Relaxed structures: BaSe

Biaxial strain was applied to BaSe in the (001) plane. Positive strain is tensile. The atoms and the rest of the lattice relaxed, so that the only stress is the imposed one.

BaSe (Fm-3m), -1.5% biaxial strain in the (001) plane, relaxed in PBEsol (Quantum ESPRESSO):
{"group": "I4/mmm", "cell": {"a": 4.567, "c": 6.585}, "sites": [["Ba", "2a", 0, 0, 0], ["Se", "2b", 0, 0, 0.5]]}

BaSe (Fm-3m), -1.5% biaxial strain in the (001) plane, relaxed in PBE (GPAW):
{"group": "I4/mmm", "cell": {"a": 4.649, "c": 6.707}, "sites": [["Ba", "2a", 0, 0, 0], ["Se", "2b", 0, 0, 0.5]]}

BaSe (Fm-3m), -1.5% biaxial strain in the (001) plane, relaxed in MS2 (VASP):
{"group": "I4/mmm", "cell": {"a": 4.614, "c": 6.654}, "sites": [["Ba", "2a", 0, 0, 0], ["Se", "2b", 0, 0, 0.5]]}

BaSe (Fm-3m), -0.75% biaxial strain in the (001) plane, relaxed in PBEsol (Quantum ESPRESSO):
{"group": "I4/mmm", "cell": {"a": 4.602, "c": 6.571}, "sites": [["Ba", "2a", 0, 0, 0], ["Se", "2b", 0, 0, 0.5]]}

BaSe (Fm-3m), -0.75% biaxial strain in the (001) plane, relaxed in PBE (GPAW):
{"group": "I4/mmm", "cell": {"a": 4.684, "c": 6.69}, "sites": [["Ba", "2a", 0, 0, 0], ["Se", "2b", 0, 0, 0.5]]}

BaSe (Fm-3m), -0.75% biaxial strain in the (001) plane, relaxed in MS2 (VASP):
{"group": "I4/mmm", "cell": {"a": 4.649, "c": 6.639}, "sites": [["Ba", "2a", 0, 0, 0], ["Se", "2b", 0, 0, 0.5]]}

BaSe (Fm-3m), +0.75% biaxial strain in the (001) plane, relaxed in PBEsol (Quantum ESPRESSO):
{"group": "I4/mmm", "cell": {"a": 4.672, "c": 6.544}, "sites": [["Ba", "2a", 0, 0, 0], ["Se", "2b", 0, 0, 0.5]]}

BaSe (Fm-3m), +0.75% biaxial strain in the (001) plane, relaxed in PBE (GPAW):
{"group": "I4/mmm", "cell": {"a": 4.755, "c": 6.657}, "sites": [["Ba", "2a", 0, 0, 0], ["Se", "2b", 0, 0, 0.5]]}

BaSe (Fm-3m), +0.75% biaxial strain in the (001) plane, relaxed in MS2 (VASP):
{"group": "I4/mmm", "cell": {"a": 4.719, "c": 6.608}, "sites": [["Ba", "2a", 0, 0, 0], ["Se", "2b", 0, 0, 0.5]]}

BaSe (Fm-3m), +1.5% biaxial strain in the (001) plane, relaxed in PBEsol (Quantum ESPRESSO):
{"group": "I4/mmm", "cell": {"a": 4.706, "c": 6.53}, "sites": [["Ba", "2a", 0, 0, 0], ["Se", "2b", 0, 0, 0.5]]}

BaSe (Fm-3m), +1.5% biaxial strain in the (001) plane, relaxed in PBE (GPAW):
{"group": "I4/mmm", "cell": {"a": 4.79, "c": 6.641}, "sites": [["Ba", "2a", 0, 0, 0], ["Se", "2b", 0, 0, 0.5]]}

BaSe (Fm-3m), +1.5% biaxial strain in the (001) plane, relaxed in MS2 (VASP):
{"group": "I4/mmm", "cell": {"a": 4.754, "c": 6.593}, "sites": [["Ba", "2a", 0, 0, 0], ["Se", "2b", 0, 0, 0.5]]}

BaSe (Fm-3m), +1.5% biaxial strain in the (001) plane, other dimensions held, relaxed in PBEsol (Quantum ESPRESSO):
{"group": "I4/mmm", "cell": {"a": 4.706, "c": 6.557}, "sites": [["Ba", "2a", 0, 0, 0], ["Se", "2b", 0, 0, 0.5]]}

BaSe (Fm-3m), +1.5% biaxial strain in the (001) plane, other dimensions held, relaxed in PBE (GPAW):
{"group": "I4/mmm", "cell": {"a": 4.79, "c": 6.674}, "sites": [["Ba", "2a", 0, 0, 0], ["Se", "2b", 0, 0, 0.5]]}

BaSe (Fm-3m), +1.5% biaxial strain in the (001) plane, other dimensions held, relaxed in MS2 (VASP):
{"group": "I4/mmm", "cell": {"a": 4.754, "c": 6.624}, "sites": [["Ba", "2a", 0, 0, 0], ["Se", "2b", 0, 0, 0.5]]}
